Relaxed structures: Ca2Bi3

Films of Ca2Bi3 were cut with (010), (100) or (110) faces. Each has the bulk's composition, and bare surfaces. Indices refer to the conventional cell of the ordered crystal (C2/m). The in-plane lattice was held at the bulk's, and all atoms relaxed.

The (010) surface of Ca2Bi3 (C2/m), 9.0 Å film, relaxed in r2SCAN:
10
Lattice="8.0931 -0.0216 0 -0.0382 4.3648 0 0 0 21.5643" pbc="T T F"
Ca 0 0 7.041
Bi 4.047 -0.011 8.067
Bi 1.679 2.173 8.593
Bi 6.375 2.17 8.593
Ca 0 0 10.734
Ca 4.027 2.172 10.831
Bi 2.348 -0.001 12.971
Bi 5.707 4.345 12.971
Bi -0.019 2.182 13.497
Ca 4.027 2.172 14.523

The (010) surface of Ca2Bi3 (C2/m), 9.0 Å film, relaxed in PBEsol:
10
Lattice="8.0011 -0.004 0 -0.0284 4.3362 0 0 0 21.5643" pbc="T T F"
Ca 0 0 7.042
Bi 4.001 -0.002 8.22
Bi 1.663 2.162 8.594
Bi 6.309 2.17 8.594
Ca 0 0 10.673
Ca 3.986 2.166 10.891
Bi 2.323 0.004 12.97
Bi 5.65 4.328 12.97
Bi -0.014 2.168 13.344
Ca 3.986 2.166 14.522

The (100) surface of Ca2Bi3 (C2/m), 12.0 Å film, relaxed in r2SCAN:
15
Lattice="4.365 0 0 0 9.1681 0 0 0 24.1856" pbc="T T F"
Bi 4.317 0 6.592
Bi 4.317 4.584 8.019
Ca 2.134 2.074 8.108
Ca 2.134 7.095 8.108
Bi 4.317 0 9.638
Bi 2.134 4.584 10.404
Bi 2.134 0 12.093
Ca 4.317 2.447 12.093
Ca 4.317 6.721 12.093
Bi 2.134 4.584 13.782
Bi 4.317 0 14.547
Ca 2.134 2.074 16.077
Ca 2.134 7.095 16.077
Bi 4.317 4.584 16.166
Bi 4.317 0 17.594

The (100) surface of Ca2Bi3 (C2/m), 12.0 Å film, relaxed in PBEsol:
15
Lattice="4.3363 0 0 0 9.0294 0 0 0 24.1856" pbc="T T F"
Bi 4.289 0 6.647
Bi 4.289 4.515 8.081
Ca 2.121 2.033 8.159
Ca 2.121 6.997 8.159
Bi 4.289 0 9.681
Bi 2.121 4.515 10.435
Bi 2.12 0 12.093
Ca 4.289 2.433 12.093
Ca 4.289 6.596 12.093
Bi 2.12 4.515 13.751
Bi 4.289 0 14.504
Ca 2.12 2.033 16.026
Ca 2.12 6.997 16.026
Bi 4.288 4.515 16.104
Bi 4.288 0 17.538

The (110) surface of Ca2Bi3 (C2/m), 12.0 Å film, relaxed in r2SCAN:
10
Lattice="4.365 0.008 0 -2.1474 6.1105 0 0 0 22.5542" pbc="T T F"
Bi 2.148 2.186 6.169
Ca -0.019 4.662 6.971
Bi -0.035 0.914 8.044
Ca 2.158 2.635 9.94
Bi -0.007 5.268 10.129
Bi -0.026 3.088 12.425
Ca 2.174 5.729 12.614
Bi 2.15 1.332 14.51
Ca -0.014 3.694 15.583
Bi 4.331 0.067 16.385

The (110) surface of Ca2Bi3 (C2/m), 12.0 Å film, relaxed in PBEsol:
10
Lattice="4.3363 0.0016 0 -2.1421 6.0313 0 0 0 22.5542" pbc="T T F"
Bi 2.134 2.142 6.261
Ca -0.024 4.576 6.996
Bi -0.037 0.846 8.127
Ca 2.14 2.631 9.917
Bi -0.017 5.229 10.14
Bi -0.028 3.015 12.414
Ca 2.152 5.614 12.637
Bi 2.134 1.366 14.427
Ca -0.021 3.668 15.558
Bi 4.3 0.072 16.293
